Relaxed structures: Sc3RuIr2P3

Biaxial strain was applied to Sc3RuIr2P3 in the (010) plane. Positive strain is tensile. Indices refer to the conventional cell of the ordered crystal (Amm2). On the hexagonal axes of the simpler crystal in which Ru and Ir aren't told apart, (010) is of the type {10-10}. The atoms and the rest of the lattice relaxed, so that the only stress is the imposed one.

Sc3RuIr2P3 (Amm2), relaxed in LDA (SIESTA):
{"group": "Amm2", "cell": {"a": 3.769, "b": 10.947, "c": 6.324}, "sites": [["Ir", "4d", 0, 0.1237, 0.875], ["P", "2b", 0.5, 0, 0.0088], ["P", "4d", 0, 0.1656, 0.4971], ["Ru", "2a", 0, 0, 0.244], ["Sc", "2b", 0.5, 0, 0.5825], ["Sc", "4e", 0.5, 0.2098, 0.2102]]}

Sc3RuIr2P3 (Amm2), -2% biaxial strain in the (010) plane, relaxed in PBEsol (GPAW):
{"group": "Amm2", "cell": {"a": 3.719, "b": 11.163, "c": 6.228}, "sites": [["Ir", "4d", 0, 0.1231, 0.1241], ["P", "2b", 0.5, 0, 0.9884], ["P", "4d", 0, 0.1661, 0.5031], ["Ru", "2a", 0, 0, 0.7536], ["Sc", "2b", 0.5, 0, 0.4182], ["Sc", "4e", 0.5, 0.2097, 0.7927]]}

Sc3RuIr2P3 (Amm2), -2% biaxial strain in the (010) plane, relaxed in LDA (SIESTA):
{"group": "Amm2", "cell": {"a": 3.694, "b": 11.115, "c": 6.197}, "sites": [["Ir", "4d", 0, 0.1232, 0.1241], ["P", "2b", 0.5, 0, 0.9885], ["P", "4d", 0, 0.1663, 0.5032], ["Ru", "2a", 0, 0, 0.753], ["Sc", "2b", 0.5, 0, 0.4182], ["Sc", "4e", 0.5, 0.2096, 0.7929]]}

Sc3RuIr2P3 (Amm2), -1% biaxial strain in the (010) plane, relaxed in PBEsol (GPAW):
{"group": "Amm2", "cell": {"a": 3.757, "b": 11.077, "c": 6.291}, "sites": [["Ir", "4d", 0, 0.1233, 0.1245], ["P", "2b", 0.5, 0, 0.9897], ["P", "4d", 0, 0.1659, 0.5029], ["Ru", "2a", 0, 0, 0.755], ["Sc", "2b", 0.5, 0, 0.4179], ["Sc", "4e", 0.5, 0.2099, 0.7912]]}

Sc3RuIr2P3 (Amm2), -1% biaxial strain in the (010) plane, relaxed in LDA (SIESTA):
{"group": "Amm2", "cell": {"a": 3.732, "b": 11.029, "c": 6.26}, "sites": [["Ir", "4d", 0, 0.1235, 0.1245], ["P", "2b", 0.5, 0, 0.9898], ["P", "4d", 0, 0.166, 0.503], ["Ru", "2a", 0, 0, 0.7545], ["Sc", "2b", 0.5, 0, 0.4179], ["Sc", "4e", 0.5, 0.2097, 0.7914]]}

Sc3RuIr2P3 (Amm2), +1% biaxial strain in the (010) plane, relaxed in PBEsol (GPAW):
{"group": "Amm2", "cell": {"a": 3.833, "b": 10.922, "c": 6.418}, "sites": [["Ir", "4d", 0, 0.1239, 0.8748], ["P", "2b", 0.5, 0, 0.0071], ["P", "4d", 0, 0.1653, 0.4972], ["Ru", "2a", 0, 0, 0.2425], ["Sc", "2b", 0.5, 0, 0.583], ["Sc", "4e", 0.5, 0.2099, 0.2117]]}

Sc3RuIr2P3 (Amm2), +1% biaxial strain in the (010) plane, relaxed in LDA (SIESTA):
{"group": "Amm2", "cell": {"a": 3.807, "b": 10.87, "c": 6.386}, "sites": [["Ir", "4d", 0, 0.124, 0.8746], ["P", "2b", 0.5, 0, 0.0072], ["P", "4d", 0, 0.1653, 0.4973], ["Ru", "2a", 0, 0, 0.2427], ["Sc", "2b", 0.5, 0, 0.583], ["Sc", "4e", 0.5, 0.2098, 0.2116]]}

Sc3RuIr2P3 (Amm2), +2% biaxial strain in the (010) plane, relaxed in PBEsol (GPAW):
{"group": "Amm2", "cell": {"a": 3.871, "b": 10.851, "c": 6.482}, "sites": [["Ir", "4d", 0, 0.1241, 0.8744], ["P", "2b", 0.5, 0, 0.0052], ["P", "4d", 0, 0.165, 0.4973], ["Ru", "2a", 0, 0, 0.2414], ["Sc", "2b", 0.5, 0, 0.5837], ["Sc", "4e", 0.5, 0.2098, 0.2131]]}

Sc3RuIr2P3 (Amm2), +2% biaxial strain in the (010) plane, relaxed in r2SCAN (VASP):
{"group": "Amm2", "cell": {"a": 3.905, "b": 10.925, "c": 6.528}, "sites": [["Ir", "4d", 0, 0.1244, 0.8742], ["P", "2b", 0.5, 0, 0.0049], ["P", "4d", 0, 0.1652, 0.4971], ["Ru", "2a", 0, 0, 0.2414], ["Sc", "2b", 0.5, 0, 0.5839], ["Sc", "4e", 0.5, 0.2098, 0.2136]]}

Sc3RuIr2P3 (Amm2), +2% biaxial strain in the (010) plane, relaxed in LDA (SIESTA):
{"group": "Amm2", "cell": {"a": 3.845, "b": 10.796, "c": 6.45}, "sites": [["Ir", "4d", 0, 0.1243, 0.8742], ["P", "2b", 0.5, 0, 0.0055], ["P", "4d", 0, 0.1649, 0.4973], ["Ru", "2a", 0, 0, 0.2415], ["Sc", "2b", 0.5, 0, 0.5838], ["Sc", "4e", 0.5, 0.2097, 0.2131]]}

Sc3RuIr2P3 (Amm2), +2% biaxial strain in the (010) plane, other dimensions held, relaxed in PBEsol (GPAW):
{"group": "Amm2", "cell": {"a": 3.871, "b": 10.997, "c": 6.482}, "sites": [["Ir", "4d", 0, 0.1237, 0.8746], ["P", "2b", 0.5, 0, 0.0077], ["P", "4d", 0, 0.1653, 0.4969], ["Ru", "2a", 0, 0, 0.2415], ["Sc", "2b", 0.5, 0, 0.5843], ["Sc", "4e", 0.5, 0.2099, 0.2118]]}

Sc3RuIr2P3 (Amm2), +2% biaxial strain in the (010) plane, other dimensions held, relaxed in LDA (SIESTA):
{"group": "Amm2", "cell": {"a": 3.845, "b": 10.947, "c": 6.45}, "sites": [["Ir", "4d", 0, 0.1238, 0.8746], ["P", "2b", 0.5, 0, 0.0075], ["P", "4d", 0, 0.1653, 0.497], ["Ru", "2a", 0, 0, 0.2418], ["Sc", "2b", 0.5, 0, 0.5842], ["Sc", "4e", 0.5, 0.2097, 0.2117]]}
